Relaxed structures: Ta5Mo4Co

The outermost plane of Co on both faces of a (110) film of Ta5Mo4Co was replaced by Ni, Ru or Pt. The film has 40 atoms in its cell. They relaxed, at the in-plane lattice that an earlier step gave it.

A (110) film of Ta5Mo4Co, about 9 Å thick, relaxed in PBEsol:
40
Lattice="15.6576 0 0 0 4.5002 0 0 0 19.7502" pbc="T T F"
Mo 1.568 0 6.498
Mo 4.754 0 6.538
Mo 10.904 0 6.538
Mo 14.089 0 6.498
Ta 0 2.25 6.546
Ta 3.195 2.25 6.557
Ta 6.312 2.25 6.63
Ta 9.346 2.25 6.63
Ta 12.462 2.25 6.557
Co 7.829 0 6.804
Ta 0 0 8.734
Ta 3.182 0 8.728
Ta 6.347 0 8.745
Ta 9.31 0 8.745
Ta 12.476 0 8.728
Mo 1.59 2.25 8.734
Mo 14.067 2.25 8.734
Mo 4.795 2.25 8.752
Co 7.829 2.25 8.841
Mo 10.863 2.25 8.752
Co 7.829 0 10.909
Mo 1.59 0 11.016
Mo 4.795 0 10.999
Mo 10.863 0 10.999
Mo 14.067 0 11.016
Ta 0 2.25 11.017
Ta 3.182 2.25 11.023
Ta 6.347 2.25 11.006
Ta 9.31 2.25 11.006
Ta 12.476 2.25 11.023
Co 7.829 2.25 12.946
Ta 6.312 0 13.121
Ta 9.346 0 13.121
Ta 0 0 13.204
Ta 3.195 0 13.193
Ta 12.462 0 13.193
Mo 4.754 2.25 13.212
Mo 10.904 2.25 13.212
Mo 1.568 2.25 13.252
Mo 14.089 2.25 13.252

A (110) film of Ta5Mo4Co, about 9 Å thick, relaxed in r2SCAN:
40
Lattice="15.6576 0 0 0 4.5002 0 0 0 19.7502" pbc="T T F"
Mo 1.57 0 6.442
Mo 14.088 0 6.442
Mo 4.76 0 6.49
Mo 10.897 0 6.49
Ta 0 2.25 6.512
Ta 3.195 2.25 6.518
Ta 12.462 2.25 6.518
Ta 6.313 2.25 6.588
Ta 9.344 2.25 6.588
Co 7.829 0 6.793
Ta 0 0 8.723
Ta 3.183 0 8.714
Ta 6.345 0 8.738
Ta 9.313 0 8.738
Ta 12.474 0 8.714
Mo 1.593 2.25 8.719
Mo 4.798 2.25 8.736
Mo 10.859 2.25 8.736
Mo 14.065 2.25 8.719
Co 7.829 2.25 8.828
Co 7.829 0 10.922
Mo 1.593 0 11.031
Mo 4.798 0 11.014
Mo 10.859 0 11.014
Mo 14.065 0 11.031
Ta 0 2.25 11.028
Ta 3.183 2.25 11.037
Ta 6.345 2.25 11.012
Ta 9.313 2.25 11.012
Ta 12.474 2.25 11.037
Co 7.829 2.25 12.957
Ta 0 0 13.238
Ta 3.195 0 13.232
Ta 6.313 0 13.162
Ta 9.344 0 13.162
Ta 12.462 0 13.232
Mo 1.57 2.25 13.308
Mo 4.76 2.25 13.26
Mo 10.897 2.25 13.26
Mo 14.088 2.25 13.308

A (110) film of Ta5Mo4Co, about 9 Å thick, with Ni for the outermost Co, relaxed in PBEsol:
40
Lattice="15.6576 0 0 0 4.5002 0 0 0 19.7556" pbc="T T F"
Mo 1.572 0 6.498
Mo 4.761 0 6.539
Mo 10.896 0 6.539
Mo 14.085 0 6.498
Ta 0 2.25 6.556
Ta 3.197 2.25 6.561
Ta 6.29 2.25 6.628
Ta 9.368 2.25 6.628
Ta 12.461 2.25 6.561
Ni 7.829 0 6.709
Ta 0 0 8.736
Ta 3.183 0 8.73
Ta 6.344 0 8.746
Ta 9.313 0 8.746
Ta 12.475 0 8.73
Mo 1.592 2.25 8.737
Mo 14.065 2.25 8.737
Mo 4.801 2.25 8.755
Mo 10.856 2.25 8.755
Co 7.829 2.25 8.884
Co 7.829 0 10.871
Mo 1.592 0 11.018
Mo 4.801 0 11
Mo 10.856 0 11
Mo 14.065 0 11.018
Ta 0 2.25 11.02
Ta 3.183 2.25 11.025
Ta 6.344 2.25 11.009
Ta 9.313 2.25 11.009
Ta 12.475 2.25 11.025
Ni 7.829 2.25 13.046
Ta 6.29 0 13.128
Ta 9.368 0 13.128
Ta 0 0 13.2
Ta 3.197 0 13.195
Ta 12.461 0 13.195
Mo 4.761 2.25 13.216
Mo 10.896 2.25 13.216
Mo 1.572 2.25 13.258
Mo 14.085 2.25 13.258

A (110) film of Ta5Mo4Co, about 9 Å thick, with Ni for the outermost Co, relaxed in r2SCAN:
40
Lattice="15.6576 0 0 0 4.5002 0 0 0 19.7556" pbc="T T F"
Mo 1.573 0 6.443
Mo 14.085 0 6.443
Mo 4.768 0 6.492
Mo 10.89 0 6.492
Ta 0 2.25 6.522
Ta 3.196 2.25 6.522
Ta 12.462 2.25 6.522
Ta 6.289 2.25 6.588
Ta 9.368 2.25 6.588
Ni 7.829 0 6.692
Ta 0 0 8.724
Ta 3.183 0 8.717
Ta 6.343 0 8.738
Ta 9.315 0 8.738
Ta 12.475 0 8.717
Mo 1.595 2.25 8.722
Mo 4.805 2.25 8.739
Mo 10.852 2.25 8.739
Mo 14.063 2.25 8.722
Co 7.829 2.25 8.882
Co 7.829 0 10.873
Mo 1.595 0 11.033
Mo 4.805 0 11.016
Mo 10.852 0 11.016
Mo 14.063 0 11.033
Ta 0 2.25 11.031
Ta 3.183 2.25 11.039
Ta 6.343 2.25 11.018
Ta 9.315 2.25 11.018
Ta 12.475 2.25 11.039
Ni 7.829 2.25 13.064
Ta 0 0 13.233
Ta 3.196 0 13.234
Ta 6.289 0 13.168
Ta 9.368 0 13.168
Ta 12.462 0 13.234
Mo 1.573 2.25 13.312
Mo 4.768 2.25 13.263
Mo 10.89 2.25 13.263
Mo 14.085 2.25 13.312

A (110) film of Ta5Mo4Co, about 9 Å thick, with Ru for the outermost Co, spin-polarized, relaxed in PBEsol:
40
Lattice="15.6576 0 0 0 4.5002 0 0 0 19.7556" pbc="T T F"
Mo 1.563 0 6.497
Mo 4.713 0 6.527
Mo 10.944 0 6.527
Mo 14.094 0 6.497
Ta 0 2.25 6.539
Ta 3.172 2.25 6.55
Ta 12.486 2.25 6.55
Ta 6.285 2.25 6.586
Ta 9.373 2.25 6.586
Ru 7.829 0 6.715
Ta 0 0 8.736
Ta 3.172 0 8.732
Ta 12.485 0 8.732
Mo 1.586 2.25 8.737
Mo 4.78 2.25 8.747
Mo 10.878 2.25 8.747
Mo 14.072 2.25 8.737
Ta 6.331 0 8.76
Ta 9.326 0 8.76
Co 7.829 2.25 8.812
Co 7.829 0 10.944
Mo 1.586 0 11.018
Mo 4.78 0 11.008
Mo 10.878 0 11.008
Mo 14.072 0 11.018
Ta 0 2.25 11.02
Ta 3.172 2.25 11.023
Ta 6.331 2.25 10.995
Ta 9.326 2.25 10.995
Ta 12.485 2.25 11.023
Ru 7.829 2.25 13.041
Ta 0 0 13.216
Ta 3.172 0 13.206
Ta 6.285 0 13.169
Ta 9.373 0 13.169
Ta 12.486 0 13.206
Mo 4.713 2.25 13.229
Mo 10.944 2.25 13.229
Mo 1.563 2.25 13.258
Mo 14.094 2.25 13.258

A (110) film of Ta5Mo4Co, about 9 Å thick, with Ru for the outermost Co, spin-polarized, relaxed in r2SCAN (doubtful):
40
Lattice="15.6576 0 0 0 4.5002 0 0 0 19.7556" pbc="T T F"
Mo 1.563 0 6.442
Mo 14.095 0 6.442
Mo 4.708 0 6.468
Mo 10.949 0 6.468
Ta 0 2.25 6.506
Ta 3.165 2.25 6.507
Ta 6.274 2.25 6.532
Ta 9.384 2.25 6.532
Ta 12.493 2.25 6.507
Ru 7.829 0 6.701
Ta 0 0 8.724
Ta 3.167 0 8.717
Ta 6.32 0 8.749
Ta 9.338 0 8.749
Ta 12.491 0 8.717
Mo 1.584 2.25 8.722
Mo 4.77 2.25 8.727
Mo 10.887 2.25 8.727
Mo 14.074 2.25 8.722
Co 7.829 2.25 8.798
Mo 1.584 0 11.034
Mo 4.77 0 11.028
Co 7.829 0 10.958
Mo 10.887 0 11.028
Mo 14.074 0 11.034
Ta 0 2.25 11.031
Ta 3.167 2.25 11.039
Ta 6.32 2.25 11.006
Ta 9.338 2.25 11.006
Ta 12.491 2.25 11.039
Ru 7.829 2.25 13.054
Ta 0 0 13.25
Ta 3.165 0 13.249
Ta 6.274 0 13.223
Ta 9.384 0 13.223
Ta 12.493 0 13.249
Mo 1.563 2.25 13.313
Mo 4.708 2.25 13.287
Mo 10.949 2.25 13.287
Mo 14.095 2.25 13.313

A (110) film of Ta5Mo4Co, about 9 Å thick, with Pt for the outermost Co, relaxed in PBEsol:
40
Lattice="15.6576 0 0 0 4.5002 0 0 0 19.7556" pbc="T T F"
Mo 1.566 0 6.494
Mo 4.72 0 6.523
Pt 7.829 0 6.549
Mo 10.938 0 6.523
Mo 14.091 0 6.494
Ta 3.179 2.25 6.548
Ta 12.479 2.25 6.548
Ta 0 2.25 6.551
Ta 6.237 2.25 6.566
Ta 9.421 2.25 6.566
Ta 0 0 8.736
Ta 3.174 0 8.733
Ta 12.483 0 8.733
Mo 1.59 2.25 8.739
Mo 4.796 2.25 8.744
Mo 10.861 2.25 8.744
Mo 14.068 2.25 8.739
Ta 6.333 0 8.752
Ta 9.324 0 8.752
Co 7.829 2.25 8.933
Co 7.829 0 10.822
Mo 1.59 0 11.017
Mo 4.796 0 11.011
Mo 10.861 0 11.011
Mo 14.068 0 11.017
Ta 0 2.25 11.02
Ta 3.174 2.25 11.023
Ta 6.333 2.25 11.003
Ta 9.324 2.25 11.003
Ta 12.483 2.25 11.023
Ta 0 0 13.205
Ta 3.179 0 13.207
Ta 6.237 0 13.19
Ta 9.421 0 13.19
Ta 12.479 0 13.207
Mo 4.72 2.25 13.233
Pt 7.829 2.25 13.206
Mo 10.938 2.25 13.233
Mo 1.566 2.25 13.261
Mo 14.091 2.25 13.261

A (110) film of Ta5Mo4Co, about 9 Å thick, with Pt for the outermost Co, relaxed in r2SCAN:
40
Lattice="15.6576 0 0 0 4.5002 0 0 0 19.7556" pbc="T T F"
Mo 1.566 0 6.441
Mo 14.092 0 6.441
Mo 4.72 0 6.476
Pt 7.829 0 6.527
Mo 10.938 0 6.476
Ta 0 2.25 6.517
Ta 3.175 2.25 6.509
Ta 6.23 2.25 6.524
Ta 9.427 2.25 6.524
Ta 12.483 2.25 6.509
Ta 0 0 8.725
Ta 3.175 0 8.719
Ta 6.334 0 8.742
Ta 9.323 0 8.742
Ta 12.483 0 8.719
Mo 1.592 2.25 8.724
Mo 4.801 2.25 8.728
Mo 10.856 2.25 8.728
Mo 14.066 2.25 8.724
Co 7.829 2.25 8.941
Co 7.829 0 10.814
Mo 1.592 0 11.031
Mo 4.801 0 11.028
Mo 10.856 0 11.028
Mo 14.066 0 11.031
Ta 0 2.25 11.03
Ta 3.175 2.25 11.037
Ta 6.334 2.25 11.013
Ta 9.323 2.25 11.013
Ta 12.483 2.25 11.037
Ta 0 0 13.238
Ta 3.175 0 13.246
Ta 6.23 0 13.231
Ta 9.427 0 13.231
Ta 12.483 0 13.246
Pt 7.829 2.25 13.229
Mo 1.566 2.25 13.314
Mo 4.72 2.25 13.28
Mo 10.938 2.25 13.28
Mo 14.092 2.25 13.314
